Relaxed structures: Nb4Ta2C3

Films of Nb4Ta2C3 were cut with (100) or (110) faces. Each has the bulk's composition, and bare surfaces. Indices refer to the conventional cell of the ordered crystal (C2/m). On the hexagonal axes of the simpler crystal in which Ta and Nb aren't told apart, (100) is of the type {10-10} and (110) is of the type {21-30}. The in-plane lattice was held at the bulk's, and all atoms relaxed.

Nb4Ta2C3 (C2/m), relaxed in PBE:
{"group": "C2/m", "cell": {"a": 16.279, "b": 3.133, "c": 4.979, "beta": 90.08}, "sites": [["C", "2b", 0, 0.5, 0], ["C", "4i", 0.1676, 0, 0.9989], ["Nb", "4i", 0.0556, 0, 0.751], ["Nb", "4i", 0.1115, 0.5, 0.2495], ["Ta", "4i", 0.2222, 0.5, 0.747]]}

The (100) surface of Nb4Ta2C3 (C2/m), 8.1 Å film, relaxed in PBE:
9
Lattice="3.1337 0 0 0 4.9785 0 0 0 20.2385" pbc="T T F"
Ta 0 3.589 6.748
C 1.567 4.865 7.305
Nb 0 1.128 8.195
Nb 1.567 3.694 9.287
C 0 0.003 10.119
Nb 1.567 1.291 10.951
Nb 0 3.857 12.043
C 1.567 0.12 12.934
Ta 0 1.396 13.491

The (100) surface of Nb4Ta2C3 (C2/m), 8.1 Å film, relaxed in r2SCAN:
9
Lattice="3.1277 0 0 0 4.9652 0 0 0 20.2385" pbc="T T F"
Ta 0 3.573 6.743
C 1.564 4.833 7.315
Nb 0 1.132 8.181
Nb 1.564 3.68 9.296
C 0 0.003 10.119
Nb 1.564 1.292 10.943
Nb 0 3.84 12.057
C 1.564 0.138 12.923
Ta 0 1.399 13.495

The (110) surface of Nb4Ta2C3 (C2/m), 9.2 Å film, relaxed in PBE:
27
Lattice="4.9785 -0.0016 0 -0.0058 8.2885 0 0 0 21.8867" pbc="T T F"
Nb 1.299 7.318 6.755
C 0.001 5.721 6.89
Ta 3.825 4.008 7.287
Nb 1.328 2.085 7.664
C 0.108 0.31 7.819
Nb 3.781 6.877 8.225
Ta 1.32 5.053 8.536
C 0.035 3.287 8.872
Nb 3.787 1.47 9.11
Nb 1.279 7.98 9.657
C 0.021 6.206 9.934
Ta 3.751 4.447 10.218
Nb 1.229 2.659 10.588
C 0 0.888 10.943
Nb 3.743 7.404 11.299
Ta 1.221 5.616 11.669
C 4.951 3.857 11.952
Nb 3.693 2.083 12.23
Nb 1.191 0.305 12.777
C 4.937 6.776 13.015
Ta 3.652 5.01 13.351
Nb 1.192 3.186 13.662
C 4.87 1.465 14.068
Nb 3.644 7.978 14.223
Ta 1.147 6.055 14.599
C 4.971 4.342 14.997
Nb 3.674 2.745 15.132

The (110) surface of Nb4Ta2C3 (C2/m), 9.2 Å film, relaxed in r2SCAN:
27
Lattice="4.9652 -0.0005 0 -0.0039 8.2714 0 0 0 21.8867" pbc="T T F"
Nb 1.304 7.302 6.762
C 0.005 5.709 6.909
Ta 3.821 4 7.294
Nb 1.332 2.092 7.67
C 0.12 0.306 7.829
Nb 3.766 6.864 8.224
Ta 1.325 5.042 8.54
C 0.036 3.286 8.879
Nb 3.771 1.47 9.101
Nb 1.284 7.962 9.662
C 0.024 6.191 9.939
Ta 3.74 4.442 10.219
Nb 1.233 2.654 10.593
C 0 0.886 10.943
Nb 3.728 7.39 11.294
Ta 1.221 5.601 11.667
C 4.937 3.852 11.948
Nb 3.677 2.082 12.224
Nb 1.194 0.302 12.785
C 4.925 6.757 13.008
Ta 3.636 5.002 13.347
Nb 1.196 3.18 13.663
C 4.845 1.466 14.058
Nb 3.629 7.952 14.217
Ta 1.14 6.043 14.593
C 4.956 4.335 14.978
Nb 3.657 2.741 15.124
